Ti5Fe (Cmmm)

This crystal was derived from Mn5Fe (Cmmm) by replacing Mn by Ti.

r2SCAN: meta-GGA DFT, gave the structure
HSE06: hybrid DFT, relaxed for itself
PBEsol: plane-wave DFT, relaxed for itself
PET-OMat-S: machine-learned potential, relaxed for itself

Computing times, on virtual CPUs of a shared AMD EPYC server
Method | k-points | One run
r2SCAN | 12×12×12 | 1.7 min on 1 CPU
PBEsol | 12×12×12 | 67 s on 1 CPU
r2SCAN (second run) | 12×12×12 | 92 s on 1 CPU
HSE06 | 10×10×10 | 46 s on 12 CPUs
HSE12s | 10×10×10 | 44 s on 12 CPUs
PET-OMat-S | n/a | under 1 s on 1 CPU
PBEsol+DMFT (w2dynamics) | 12×8×8 | not given
One run is the wall time to compute the 6-atom cell from scratch, at fixed geometry with those k-points, plus any analysis of its bands, orbitals and charges, which differs between methods. DMFT's k-points and times are for primitive cells, which can have fewer atoms, and one run covers its bands and all the iterations of its loop.

The cell's proportions changed by 48% as it relaxed. The properties listed below are for a state with no moment on Fe. HSE06 tends to make a metal's bands too wide and its moments too large, so a GGA is often nearer to measurement. The density of states is a broadened average over interpolated bands, and can be 20% or more from the value at the Fermi level itself.

The crystal is orthorhombic (Cmmm). Its primitive cell in POSCAR format:
Ti5Fe
1.0
2.245 -6.9322 0
2.245 6.9322 0
0 0 3.0193
Ti Fe
5 1
Direct
0 0 0
0.6387 0.3613 0
0.3613 0.6387 0
0.8187 0.1813 0.5
0.1813 0.8187 0.5
0.5 0.5 0.5

Property | r2SCAN | HSE06 | PBEsol | PET-OMat-S
Formation energy (eV/atom) | −0.041 | 0.054 | −0.131 | −0.121
Volume per atom (Å³) | 15.66 | 15.59 | 15.19 | 15.80
Bulk modulus (GPa) | 134 | n/a | 135 | 120
Density of states at E_F (states/eV per atom) | 1.03 | 0.65 | 1.20 | n/a
Shear modulus (GPa) | 64 | n/a | 57 | 53
Debye temperature from elasticity (K) | 466 | n/a | 437 | 426
Highest phonon at Γ (cm⁻¹) | n/a | n/a | 271 | 265

It has no band gap in r2SCAN, and the states at the Fermi level are mainly Ti d. It has none in HSE06 or HSE12s either. Dynamical mean-field theory (PBEsol+DMFT in w2dynamics; U = 6.6 eV and J = 0.82 eV on Fe d; U = 3.7 eV and J = 0.57 eV on Ti d) describes the paramagnet at 600 K. Such results depend on U and J. The paramagnet is a Fermi liquid. It has a mass enhancement of 1.2 and no large unscreened d moment.

At 0 K, PBEsol finds no imaginary vibration at the zone centre.